Relaxed structures: MgCd3Te4

In MgCd3Te4, one Te atom in 16 was replaced by S, Sb or Bi. All runs used one cell of 32 atoms, in which the atoms and the lattice relaxed.

MgCd3Te4 (P-43m), relaxed in r2SCAN+D3(BJ) (our DFT code):
{"group": "P-43m", "cell": {"a": 6.494}, "sites": [["Cd", "3c", 0, 0.5, 0.5], ["Mg", "1a", 0, 0, 0], ["Te", "4e", 0.2472, 0.2472, 0.7528]]}

S substituting for Te in MgCd3Te4 (P-43m), 1 in 16, relaxed in r2SCAN (our DFT code):
{"group": "R3m", "cell": {"a": 18.348, "c": 11.238}, "sites": [["Cd", "9b", 0.0827, 0.1654, 0.6693], ["Cd", "9b", 0.1538, 0.0769, 0.3262], ["Cd", "18c", 0.0018, 0.2515, 0.9991], ["Mg", "3a", 0, 0, 0.0261], ["Mg", "9b", 0.1673, 0.3345, 0.3319], ["S", "3a", 0, 0, 0.2468], ["Te", "9b", 0.0002, 0.5001, 0.2477], ["Te", "9b", 0.0806, 0.1613, 0.9216], ["Te", "9b", 0.1668, 0.0834, 0.579], ["Te", "18c", 0.0016, 0.2478, 0.2509]]}

S substituting for Te in MgCd3Te4 (P-43m), 1 in 16, relaxed in PBEsol (our DFT code):
{"group": "R3m", "cell": {"a": 18.18, "c": 11.145}, "sites": [["Cd", "9b", 0.0827, 0.1653, 0.6691], ["Cd", "9b", 0.1539, 0.077, 0.3261], ["Cd", "18c", 0.002, 0.2516, 0.999], ["Mg", "3a", 0, 0, 0.0271], ["Mg", "9b", 0.1673, 0.3346, 0.3322], ["S", "3a", 0, 0, 0.2489], ["Te", "9b", 0.0002, 0.5001, 0.249], ["Te", "9b", 0.0808, 0.1616, 0.921], ["Te", "9b", 0.1661, 0.0831, 0.5784], ["Te", "18c", 0.001, 0.2474, 0.2504]]}

S substituting for Te in MgCd3Te4 (P-43m), 1 in 16, relaxed in r2SCAN+D3(BJ) (our DFT code):
{"group": "R3m", "cell": {"a": 18.235, "c": 11.17}, "sites": [["Cd", "9b", 0.0827, 0.1654, 0.6694], ["Cd", "9b", 0.1538, 0.0769, 0.3261], ["Cd", "18c", 0.0019, 0.2516, 0.999], ["Mg", "3a", 0, 0, 0.0263], ["Mg", "9b", 0.1673, 0.3346, 0.332], ["S", "3a", 0, 0, 0.2469], ["Te", "9b", 0.0002, 0.5001, 0.2477], ["Te", "9b", 0.0805, 0.161, 0.9217], ["Te", "9b", 0.1669, 0.0834, 0.5789], ["Te", "18c", 0.0017, 0.2477, 0.2509]]}

S substituting for Te in MgCd3Te4 (P-43m), 1 in 16, relaxed in HSE06 (VASP):
{"group": "R3m", "cell": {"a": 18.339, "c": 11.233}, "sites": [["Cd", "9b", 0.0827, 0.1654, 0.6692], ["Cd", "9b", 0.1542, 0.0771, 0.3262], ["Cd", "18c", 0.0018, 0.2515, 0.9991], ["Mg", "3a", 0, 0, 0.0261], ["Mg", "9b", 0.1673, 0.3345, 0.332], ["S", "3a", 0, 0, 0.2466], ["Te", "9b", 0.0002, 0.5001, 0.2475], ["Te", "9b", 0.0806, 0.1612, 0.9216], ["Te", "9b", 0.167, 0.0835, 0.5791], ["Te", "18c", 0.0019, 0.248, 0.2509]]}

Sb substituting for Te in MgCd3Te4 (P-43m), 1 in 16, spin-polarized, relaxed in r2SCAN (our DFT code):
{"group": "R3m", "cell": {"a": 18.469, "c": 11.322}, "sites": [["Cd", "9b", 0.0833, 0.1667, 0.6657], ["Cd", "9b", 0.1609, 0.0804, 0.332], ["Cd", "18c", 0.0835, 0.4167, 0.6686], ["Mg", "3a", 0, 0, 0.9956], ["Mg", "9b", 0.0004, 0.5002, 0.9999], ["Sb", "3a", 0, 0, 0.2418], ["Te", "9b", 0.083, 0.1661, 0.9166], ["Te", "9b", 0.1668, 0.3337, 0.5808], ["Te", "9b", 0.1686, 0.0843, 0.5841], ["Te", "18c", 0.0011, 0.2504, 0.2523]]}

Sb substituting for Te in MgCd3Te4 (P-43m), 1 in 16, spin-polarized, relaxed in PBEsol (our DFT code) (doubtful):
{"group": "R3m", "cell": {"a": 18.302, "c": 11.216}, "sites": [["Cd", "9b", 0.0833, 0.1667, 0.6656], ["Cd", "9b", 0.1607, 0.0804, 0.3321], ["Cd", "18c", 0.0836, 0.4168, 0.6687], ["Mg", "3a", 0, 0, 0.9961], ["Mg", "9b", 0.0007, 0.5003, 0.9995], ["Sb", "3a", 0, 0, 0.2425], ["Te", "9b", 0.0834, 0.1668, 0.9161], ["Te", "9b", 0.1668, 0.3337, 0.5817], ["Te", "9b", 0.168, 0.084, 0.5838], ["Te", "18c", 0, 0.2499, 0.2521]]}

Sb substituting for Te in MgCd3Te4 (P-43m), 1 in 16, spin-polarized, relaxed in r2SCAN+D3(BJ) (our DFT code):
{"group": "R3m", "cell": {"a": 18.353, "c": 11.254}, "sites": [["Cd", "9b", 0.0834, 0.1667, 0.6656], ["Cd", "9b", 0.1608, 0.0804, 0.3323], ["Cd", "18c", 0.0836, 0.4167, 0.6688], ["Mg", "3a", 0, 0, 0.9952], ["Mg", "9b", 0.0005, 0.5003, 0.9998], ["Sb", "3a", 0, 0, 0.2411], ["Te", "9b", 0.083, 0.1661, 0.9165], ["Te", "9b", 0.1669, 0.3337, 0.5805], ["Te", "9b", 0.1688, 0.0844, 0.5841], ["Te", "18c", 0.0011, 0.2503, 0.2525]]}

Bi substituting for Te in MgCd3Te4 (P-43m), 1 in 16, spin-polarized, relaxed in r2SCAN (our DFT code):
{"group": "R3m", "cell": {"a": 18.493, "c": 11.352}, "sites": [["Bi", "3a", 0, 0, 0.2387], ["Cd", "9b", 0.0836, 0.1673, 0.6658], ["Cd", "9b", 0.1642, 0.0821, 0.3351], ["Cd", "18c", 0.0835, 0.4164, 0.6686], ["Mg", "3a", 0, 0, 0.9876], ["Mg", "9b", 0.0006, 0.5003, 0.0002], ["Te", "9b", 0.0835, 0.167, 0.9161], ["Te", "9b", 0.1669, 0.3337, 0.5804], ["Te", "9b", 0.1688, 0.0844, 0.5859], ["Te", "18c", 0.0013, 0.2508, 0.2519]]}

Bi substituting for Te in MgCd3Te4 (P-43m), 1 in 16, spin-polarized, relaxed in PBEsol (our DFT code):
{"group": "R3m", "cell": {"a": 18.309, "c": 11.267}, "sites": [["Bi", "3a", 0, 0, 0.2377], ["Cd", "9b", 0.0837, 0.1673, 0.666], ["Cd", "9b", 0.1635, 0.0818, 0.336], ["Cd", "18c", 0.0835, 0.4163, 0.6689], ["Mg", "3a", 0, 0, 0.9871], ["Mg", "9b", 0.0009, 0.5005, 0.0002], ["Te", "9b", 0.0841, 0.1681, 0.9154], ["Te", "9b", 0.1669, 0.3337, 0.5812], ["Te", "9b", 0.1682, 0.0841, 0.5857], ["Te", "18c", 0.0003, 0.2501, 0.2514]]}

Bi substituting for Te in MgCd3Te4 (P-43m), 1 in 16, spin-polarized, relaxed in r2SCAN+D3(BJ) (our DFT code):
{"group": "R3m", "cell": {"a": 18.377, "c": 11.28}, "sites": [["Bi", "3a", 0, 0, 0.2381], ["Cd", "9b", 0.0837, 0.1673, 0.6658], ["Cd", "9b", 0.164, 0.082, 0.3351], ["Cd", "18c", 0.0836, 0.4163, 0.6688], ["Mg", "3a", 0, 0, 0.9872], ["Mg", "9b", 0.0007, 0.5004, 0], ["Te", "9b", 0.0835, 0.1671, 0.9161], ["Te", "9b", 0.1669, 0.3338, 0.5802], ["Te", "9b", 0.1689, 0.0844, 0.5859], ["Te", "18c", 0.0013, 0.2508, 0.2521]]}
